Relaxed structures: WNb2ReS8

Biaxial strain was applied to WNb2ReS8 in the (001) plane. Positive strain is tensile. Indices refer to the conventional cell of the ordered crystal (Pmm2). The atoms and the rest of the lattice relaxed, so that the only stress is the imposed one.

WNb2ReS8 (Pmm2), -1% biaxial strain in the (001) plane, relaxed in r2SCAN+D3(BJ) (VASP):
{"group": "Pmm2", "cell": {"a": 3.192, "b": 12.101, "c": 5.612}, "sites": [["Nb", "1a", 0, 0, 0.3281], ["Nb", "1d", 0.5, 0.5, 0.1672], ["Re", "1b", 0, 0.5, 0.6648], ["S", "2g", 0, 0.1271, 0.6705], ["S", "2g", 0, 0.37, 0.3429], ["S", "2h", 0.5, 0.1303, 0.1607], ["S", "2h", 0.5, 0.3733, 0.8272], ["W", "1c", 0.5, 0, 0.8373]]}

WNb2ReS8 (Pmm2), -1% biaxial strain in the (001) plane, relaxed in rev-vdW-DF2 (VASP):
{"group": "Pmm2", "cell": {"a": 3.191, "b": 12.088, "c": 5.605}, "sites": [["Nb", "1a", 0, 0, 0.329], ["Nb", "1d", 0.5, 0.5, 0.1676], ["Re", "1b", 0, 0.5, 0.6645], ["S", "2g", 0, 0.1289, 0.6702], ["S", "2g", 0, 0.3685, 0.3424], ["S", "2h", 0.5, 0.1318, 0.1609], ["S", "2h", 0.5, 0.3717, 0.8276], ["W", "1c", 0.5, 0, 0.8367]]}

WNb2ReS8 (Pmm2), -2% biaxial strain in the (001) plane, relaxed in r2SCAN+D3(BJ) (VASP):
{"group": "Pmm2", "cell": {"a": 3.16, "b": 11.979, "c": 5.628}, "sites": [["Nb", "1a", 0, 0, 0.3275], ["Nb", "1d", 0.5, 0.5, 0.1678], ["Re", "1b", 0, 0.5, 0.6656], ["S", "2g", 0, 0.1285, 0.6689], ["S", "2g", 0, 0.3686, 0.3444], ["S", "2h", 0.5, 0.1319, 0.1592], ["S", "2h", 0.5, 0.3718, 0.8287], ["W", "1c", 0.5, 0, 0.8367]]}

WNb2ReS8 (Pmm2), -2% biaxial strain in the (001) plane, relaxed in rev-vdW-DF2 (VASP):
{"group": "Pmm2", "cell": {"a": 3.159, "b": 11.966, "c": 5.622}, "sites": [["Nb", "1a", 0, 0, 0.3285], ["Nb", "1d", 0.5, 0.5, 0.1682], ["Re", "1b", 0, 0.5, 0.6653], ["S", "2g", 0, 0.1303, 0.6687], ["S", "2g", 0, 0.3671, 0.3439], ["S", "2h", 0.5, 0.1334, 0.1594], ["S", "2h", 0.5, 0.3701, 0.829], ["W", "1c", 0.5, 0, 0.8361]]}

WNb2ReS8 (Pmm2), -3% biaxial strain in the (001) plane, relaxed in r2SCAN+D3(BJ) (VASP):
{"group": "Pmm2", "cell": {"a": 3.128, "b": 11.857, "c": 5.646}, "sites": [["Nb", "1a", 0, 0, 0.3271], ["Nb", "1d", 0.5, 0.5, 0.1683], ["Re", "1b", 0, 0.5, 0.6663], ["S", "2g", 0, 0.13, 0.6675], ["S", "2g", 0, 0.3672, 0.3458], ["S", "2h", 0.5, 0.1334, 0.1577], ["S", "2h", 0.5, 0.3703, 0.83], ["W", "1c", 0.5, 0, 0.8363]]}

WNb2ReS8 (Pmm2), -3% biaxial strain in the (001) plane, relaxed in rev-vdW-DF2 (VASP):
{"group": "Pmm2", "cell": {"a": 3.126, "b": 11.844, "c": 5.64}, "sites": [["Nb", "1a", 0, 0, 0.3281], ["Nb", "1d", 0.5, 0.5, 0.1687], ["Re", "1b", 0, 0.5, 0.6659], ["S", "2g", 0, 0.1318, 0.6671], ["S", "2g", 0, 0.3656, 0.3454], ["S", "2h", 0.5, 0.1349, 0.1578], ["S", "2h", 0.5, 0.3687, 0.8305], ["W", "1c", 0.5, 0, 0.8356]]}

WNb2ReS8 (Pmm2), -3% biaxial strain in the (001) plane, other dimensions held, relaxed in r2SCAN+D3(BJ) (VASP):
{"group": "Pmm2", "cell": {"a": 3.128, "b": 11.857, "c": 5.595}, "sites": [["Nb", "1a", 0, 0, 0.3275], ["Nb", "1d", 0.5, 0.5, 0.168], ["Re", "1b", 0, 0.5, 0.6659], ["S", "2g", 0, 0.1304, 0.6682], ["S", "2g", 0, 0.3668, 0.3447], ["S", "2h", 0.5, 0.1339, 0.1588], ["S", "2h", 0.5, 0.3699, 0.8293], ["W", "1c", 0.5, 0, 0.8365]]}

WNb2ReS8 (Pmm2), -3% biaxial strain in the (001) plane, other dimensions held, relaxed in rev-vdW-DF2 (VASP):
{"group": "Pmm2", "cell": {"a": 3.126, "b": 11.844, "c": 5.589}, "sites": [["Nb", "1a", 0, 0, 0.3283], ["Nb", "1d", 0.5, 0.5, 0.1685], ["Re", "1b", 0, 0.5, 0.6657], ["S", "2g", 0, 0.1323, 0.6678], ["S", "2g", 0, 0.3652, 0.3444], ["S", "2h", 0.5, 0.1354, 0.1588], ["S", "2h", 0.5, 0.3682, 0.8299], ["W", "1c", 0.5, 0, 0.8357]]}
